Relaxed structures: PbF2

In strained PbF2, one Pb atom in 8 was replaced by Cu, Ga or Bi. All runs used one cell of 24 atoms, in which the atoms and the lattice normal to the strained plane relaxed.

PbF2 (Immm), under +1.6% of biaxial strain in the (110) plane, relaxed in PBEsol (GPAW):
{"group": "Immm", "cell": {"a": 4.088, "b": 4.234, "c": 5.987}, "sites": [["F", "4j", 0, 0.5, 0.2464], ["Pb", "2a", 0, 0, 0]]}

Cu substituting for Pb in PbF2 (Immm), under +1.6% of biaxial strain in the (110) plane, 1 in 8, spin-polarized, relaxed in PBEsol (GPAW):
24
Lattice="0 -0.0744 8.0058 -4.2336 -6.0245 4.0576 4.2336 -6.0245 4.0576" pbc="T T T"
Pb -2.154 -3.081 2.075
Pb 2.148 -3.081 2.075
F -0.003 -1.989 2.339
Pb -0.003 -0.08 3.69
Pb -0.003 -5.912 4.067
F -1.73 -4.273 4.089
F 1.725 -4.273 4.089
F -0.003 -7.651 6.025
F -0.003 -1.373 6.1
F -0.003 -4.297 6.252
Cu -0.003 -0.279 7.737
F -2.292 -4.539 7.916
F 2.286 -4.539 7.916
Pb -0.003 -6.109 8.015
F -2.086 -7.453 8.061
F 2.081 -7.453 8.061
F -0.003 -11.306 9.494
F -0.003 -4.758 9.968
Pb -2.212 -8.928 10.149
Pb 2.206 -8.928 10.149
F -0.003 -7.628 10.125
F -2.443 -7.367 12.128
F 2.438 -7.367 12.128
F -0.003 -10.726 14.613

Ga substituting for Pb in PbF2 (Immm), under +1.6% of biaxial strain in the (110) plane, 1 in 8, spin-polarized, relaxed in PBEsol (GPAW):
24
Lattice="0 0 8.1539 -4.2336 -5.9873 4.077 4.2336 -5.9873 4.077" pbc="T T T"
Pb -2.049 -2.985 2.088
F -0.02 -1.7 2.303
Pb -0.103 -6.002 4.092
Ga 3.751 -5.681 4.092
F 2.11 -4.533 4.092
F -1.872 -4.286 4.092
Pb 0.007 -0.063 4.092
F -0.02 -1.7 5.881
Pb -2.158 -8.912 6.08
F -0.014 -7.523 6.094
Pb -2.049 -2.985 6.095
F -0.026 -4.486 6.182
F -2.096 -7.401 8.169
F 2.067 -7.428 8.169
Pb -0.011 -5.989 8.169
F -2.183 -4.486 8.169
F 2.145 -4.461 8.169
F -0.083 -10.681 9.874
F -0.014 -7.523 10.244
F -0.026 -4.486 10.155
Pb -2.158 -8.912 10.258
F -2.058 -7.514 12.246
F 2.367 -7.171 12.246
F -0.083 -10.681 14.617

Bi substituting for Pb in PbF2 (Immm), under +1.6% of biaxial strain in the (110) plane, 1 in 8, spin-polarized, relaxed in PBEsol (GPAW):
{"group": "Immm", "cell": {"a": 8.171, "b": 8.467, "c": 11.975}, "sites": [["Bi", "2a", 0, 0, 0], ["F", "8l", 0, 0.2374, 0.1177], ["F", "8l", 0, 0.2532, 0.3765], ["F", "8m", 0.2372, 0, 0.1195], ["F", "8m", 0.2476, 0.5, 0.1285], ["Pb", "2b", 0, 0.5, 0.5], ["Pb", "2c", 0, 0, 0.5], ["Pb", "2d", 0, 0.5, 0], ["Pb", "8k", 0.25, 0.25, 0.25]]}
